Relaxed structures: Ti5Mo3

In Ti5Mo3, one Ti atom in 20 (site 1 of 4) was replaced by Mn or Ta. All runs used one cell of 32 atoms, in which the atoms and the lattice relaxed.

Ti5Mo3 (Pmm2), relaxed in HISS:
{"group": "Pmm2", "cell": {"a": 3.159, "b": 6.339, "c": 6.511}, "sites": [["Mo", "1b", 0, 0.5, 0.4721], ["Mo", "2h", 0.5, 0.2531, 0.2432], ["Ti", "1a", 0, 0, 0.0076], ["Ti", "1a", 0, 0, 0.4546], ["Ti", "1b", 0, 0.5, 0.0033], ["Ti", "2h", 0.5, 0.2717, 0.7193]]}

Mn substituting for Ti (site 1 of 4) in Ti5Mo3 (Pmm2), 1 in 20, relaxed in r2SCAN:
{"group": "Fmm2", "cell": {"a": 12.649, "b": 12.651, "c": 12.824}, "sites": [["Mn", "4a", 0, 0, 0.9921], ["Mo", "8b", 0.25, 0.25, 0.2402], ["Mo", "8d", 0.2484, 0, 0.7374], ["Mo", "16e", 0.1242, 0.1227, 0.1138], ["Mo", "16e", 0.128, 0.1257, 0.6216], ["Ti", "4a", 0, 0, 0.2283], ["Ti", "4a", 0, 0, 0.498], ["Ti", "4a", 0, 0, 0.7286], ["Ti", "8b", 0.25, 0.25, 0.002], ["Ti", "8c", 0, 0.2461, 0.5012], ["Ti", "8c", 0, 0.2477, 0.2285], ["Ti", "8d", 0.2499, 0, 0.0013], ["Ti", "16e", 0.1214, 0.1196, 0.8689], ["Ti", "16e", 0.1333, 0.1228, 0.3599]]}

Mn substituting for Ti (site 1 of 4) in Ti5Mo3 (Pmm2), 1 in 20, relaxed in PBEsol:
{"group": "Fmm2", "cell": {"a": 12.521, "b": 12.532, "c": 12.7}, "sites": [["Mn", "4a", 0, 0, 0.0096], ["Mo", "8b", 0.25, 0.25, 0.2589], ["Mo", "8c", 0, 0.2489, 0.2615], ["Mo", "16e", 0.1227, 0.1242, 0.886], ["Mo", "16e", 0.1258, 0.1278, 0.3791], ["Ti", "4a", 0, 0, 0.2703], ["Ti", "4a", 0, 0, 0.5016], ["Ti", "4a", 0, 0, 0.7713], ["Ti", "8b", 0.25, 0.25, 0.499], ["Ti", "8c", 0, 0.249, 0.9997], ["Ti", "8d", 0.2476, 0, 0.4998], ["Ti", "8d", 0.248, 0, 0.7709], ["Ti", "16e", 0.1199, 0.1209, 0.1313], ["Ti", "16e", 0.1232, 0.1314, 0.6392]]}

Mn substituting for Ti (site 1 of 4) in Ti5Mo3 (Pmm2), 1 in 20, relaxed in HSE06:
{"group": "Fmm2", "cell": {"a": 12.624, "b": 12.658, "c": 12.772}, "sites": [["Mn", "4a", 0, 0, 0.9925], ["Mo", "8b", 0.25, 0.25, 0.2401], ["Mo", "8d", 0.2461, 0, 0.7361], ["Mo", "16e", 0.1237, 0.1231, 0.1135], ["Mo", "16e", 0.1277, 0.126, 0.623], ["Ti", "4a", 0, 0, 0.2291], ["Ti", "4a", 0, 0, 0.4942], ["Ti", "4a", 0, 0, 0.7268], ["Ti", "8b", 0.25, 0.25, 0.0027], ["Ti", "8c", 0, 0.242, 0.5009], ["Ti", "8c", 0, 0.2475, 0.2283], ["Ti", "8d", 0.2482, 0, 0.5029], ["Ti", "16e", 0.1217, 0.1177, 0.8703], ["Ti", "16e", 0.1394, 0.1196, 0.3583]]}

Mn substituting for Ti (site 1 of 4) in Ti5Mo3 (Pmm2), 1 in 20, relaxed in HISS:
{"group": "Fmm2", "cell": {"a": 12.643, "b": 12.7, "c": 12.698}, "sites": [["Mn", "4a", 0, 0, 0.0051], ["Mo", "8b", 0.25, 0.25, 0.2601], ["Mo", "8d", 0.2458, 0, 0.264], ["Mo", "16e", 0.1236, 0.1244, 0.887], ["Mo", "16e", 0.1271, 0.1251, 0.376], ["Ti", "4a", 0, 0, 0.2709], ["Ti", "4a", 0, 0, 0.5091], ["Ti", "4a", 0, 0, 0.7733], ["Ti", "8b", 0.25, 0.25, 0.4964], ["Ti", "8c", 0, 0.2386, 0.5004], ["Ti", "8c", 0, 0.2474, 0.2701], ["Ti", "8d", 0.2396, 0, 0.4971], ["Ti", "16e", 0.1234, 0.1176, 0.1279], ["Ti", "16e", 0.1395, 0.1198, 0.6443]]}

Ta substituting for Ti (site 1 of 4) in Ti5Mo3 (Pmm2), 1 in 20, relaxed in r2SCAN:
{"group": "Fmm2", "cell": {"a": 12.706, "b": 12.723, "c": 12.951}, "sites": [["Mo", "8b", 0.25, 0.25, 0.2625], ["Mo", "8c", 0, 0.249, 0.7629], ["Mo", "16e", 0.1247, 0.1264, 0.8815], ["Mo", "16e", 0.1252, 0.1268, 0.3789], ["Ta", "4a", 0, 0, 0.0055], ["Ti", "4a", 0, 0, 0.2676], ["Ti", "4a", 0, 0, 0.4975], ["Ti", "4a", 0, 0, 0.7704], ["Ti", "8b", 0.25, 0.25, 0.4982], ["Ti", "8c", 0, 0.2487, 0.499], ["Ti", "8d", 0.2491, 0, 0.7711], ["Ti", "8d", 0.2499, 0, 0.9996], ["Ti", "16e", 0.1241, 0.1315, 0.6383], ["Ti", "16e", 0.1256, 0.1332, 0.1382]]}

Ta substituting for Ti (site 1 of 4) in Ti5Mo3 (Pmm2), 1 in 20, relaxed in PBEsol:
{"group": "Fmm2", "cell": {"a": 12.587, "b": 12.601, "c": 12.813}, "sites": [["Mo", "8b", 0.25, 0.25, 0.2614], ["Mo", "8c", 0, 0.2492, 0.7619], ["Mo", "16e", 0.1247, 0.1263, 0.8818], ["Mo", "16e", 0.1251, 0.1266, 0.3797], ["Ta", "4a", 0, 0, 0.0069], ["Ti", "4a", 0, 0, 0.2675], ["Ti", "4a", 0, 0, 0.4987], ["Ti", "4a", 0, 0, 0.7696], ["Ti", "8b", 0.25, 0.25, 0.4989], ["Ti", "8c", 0, 0.2488, 0.4998], ["Ti", "8d", 0.2492, 0, 0.7707], ["Ti", "8d", 0.2497, 0, 0.5002], ["Ti", "16e", 0.1242, 0.1298, 0.6374], ["Ti", "16e", 0.1257, 0.1318, 0.1377]]}

Ta substituting for Ti (site 1 of 4) in Ti5Mo3 (Pmm2), 1 in 20, relaxed in HSE06:
{"group": "Fmm2", "cell": {"a": 12.67, "b": 12.697, "c": 12.972}, "sites": [["Mo", "8b", 0.25, 0.25, 0.2635], ["Mo", "8c", 0, 0.2485, 0.7636], ["Mo", "16e", 0.1248, 0.1263, 0.8808], ["Mo", "16e", 0.1252, 0.126, 0.3774], ["Ta", "4a", 0, 0, 0.0059], ["Ti", "4a", 0, 0, 0.2677], ["Ti", "4a", 0, 0, 0.4952], ["Ti", "4a", 0, 0, 0.7726], ["Ti", "8b", 0.25, 0.25, 0.4977], ["Ti", "8c", 0, 0.2476, 0.4983], ["Ti", "8d", 0.2485, 0, 0.9987], ["Ti", "8d", 0.2489, 0, 0.7721], ["Ti", "16e", 0.1238, 0.1346, 0.6394], ["Ti", "16e", 0.1255, 0.137, 0.1388]]}
